Crystal record: Mn2FePtZn4 (Pmmm)

The starting structure is that of CoNiAl2 (P4/mmm), with Al replaced by Zn and Co replaced by equal parts of Fe and Pt and Ni replaced by Mn in one ordered arrangement.

How was it computed?
We optimised the atoms and lattice with plane-wave PBEsol in VASP, keeping the symmetry. For comparison we relaxed it with the machine-learned potential PET-OMat-S and r2SCAN (VASP).

Computing times, on virtual CPUs of a shared server
Method | k-points | One run
PBEsol (VASP) | 15×8×6 | 3.2 min on 8 CPUs
r2SCAN (VASP) | 15×8×6 | 7.1 min on 16 CPUs
PET-OMat-S | n/a | under 1 s on 1 CPU
One run is the wall time to compute the 8-atom cell from scratch, at fixed geometry with those k-points, plus any analysis of its bands, orbitals and charges, which differs between methods.

The density of states is a broadened average over interpolated bands, and can be 20% or more from the value at the Fermi level itself. The formation energy's elemental references include antiferromagnetic fcc Mn. Bulk Mn2FePtZn4 was computed with parallel spins. At its relaxed geometry under PBEsol, one antiparallel start ends about 165 meV per magnetic atom higher, and no other order was tried.

Where are the atoms?
The crystal is orthorhombic, Pmmm (No. 47), with a = 2.704 Å, b = 5.309 Å, c = 7.288 Å. Its sites are Mn 1f (1/2, 1/2, 0), 1h (1/2, 1/2, 1/2); Fe 1d (1/2, 0, 1/2); Zn 4u (0, 0.249, 0.257); Pt 1b (1/2, 0, 0).

What is known of its stability?
At 0 K, PET-OMat-S finds no imaginary vibration in a supercell of 64 atoms.

What does the calculation predict?
Property | PBEsol | PET-OMat-S | r2SCAN
Formation energy (eV/atom) | −0.079 | −0.127 | n/a
Spin moment per atom (μB) | 1.05 | n/a | 1.23
Volume per atom (Å³) | 13.08 | 13.83 | 13.79
Bulk modulus (GPa) | n/a | 118 | n/a
Density of states at E_F (states/eV per atom) | 0.64 | n/a | 0.43

It has no band gap in PBEsol, and the states at the Fermi level are mainly Mn d and Fe d.